Monoclinic Rb2NbBr2I4 from first principles

The starting structure is a calculated one, made by putting other elements into a structure from the Materials Project or the Crystallography Open Database and relaxing it with the learned potential PET-OMat.

How was it computed?
We optimised the atoms and lattice with plane-wave r2SCAN in VASP, keeping the symmetry. We then ran revTPSS (VASP) on the result. For comparison we relaxed it with PBEsol (VASP) and the machine-learned potential SevenNet-0.

Computing times, on virtual CPUs of a shared AMD EPYC server
Method | k-points | One run
r2SCAN (VASP) | 6×6×6 | not given
r2SCAN (GPAW) | 6×6×6 | 8.8 min on 8 CPUs
PBEsol (VASP) | 6×6×6 | not given
revTPSS (VASP) | 6×6×6 | not given
SevenNet-0 | n/a | under 1 s on 1 CPU
PBEsol+DMFT (w2dynamics) | 6×6×6 | not given
One run is the wall time to compute the 9-atom cell from scratch, at fixed geometry with those k-points, plus any analysis of its bands, orbitals and charges, which differs between methods. DMFT's k-points and times are for primitive cells, which can have fewer atoms, and one run covers its bands and all the iterations of its loop.

The formation energy's elemental references include the Br2 molecule and the I2 molecule. The density of states is a broadened average over interpolated bands, and can be 20% or more from the value at the Fermi level itself. The k-mesh alone can make changes of about 3% in the density of states, so its trend here is hardly resolved.

Where are the atoms?
The crystal is monoclinic (C2/m). Its primitive cell in POSCAR format:
Rb2NbBr2I4
1.0
5.211 5.8872 -0.0146
5.211 -5.8872 -0.0146
-5.2224 0 -5.7492
Br Rb Nb I
2 2 1 4
Direct
0.2085 0.2085 0.4341
0.7915 0.7915 0.5659
0.7733 0.2267 0
0.2267 0.7733 0
0 0 0.5
0.7596 0.2404 0.5
0.2404 0.7596 0.5
0.2817 0.2817 0.9836
0.7183 0.7183 0.0164

What does the calculation predict?
Formation energy (eV/atom): r2SCAN gives −1.372, PBEsol gives −1.226, SevenNet-0 gives −1.229
Volume per atom (Å³): r2SCAN gives 39.30, PBEsol gives 36.78, SevenNet-0 gives 42.28
Bulk modulus (GPa): SevenNet-0 gives 8
Density of states at E_F (states/eV per atom): r2SCAN gives 1.00, PBEsol gives 0.98, revTPSS gives 1.09

It has no band gap in r2SCAN, and the states at the Fermi level are mainly Nb d. Dynamical mean-field theory (PBEsol+DMFT in w2dynamics; U = 3.1 eV and J = 0.48 eV on Nb d; a static U of 3 eV on Br p and 3 eV on I p) describes the paramagnet at 600 K. Such results depend on U and J, and some true Mott insulators stay metals. The paramagnet is a bad metal, in which d electrons of Nb scatter too strongly to form quasiparticles, so it has no mass enhancement. It has unscreened d moments of up to 1.0 μB.

What is known of its stability?
At 0 K, SevenNet-0 finds no imaginary vibration in a supercell of 72 atoms.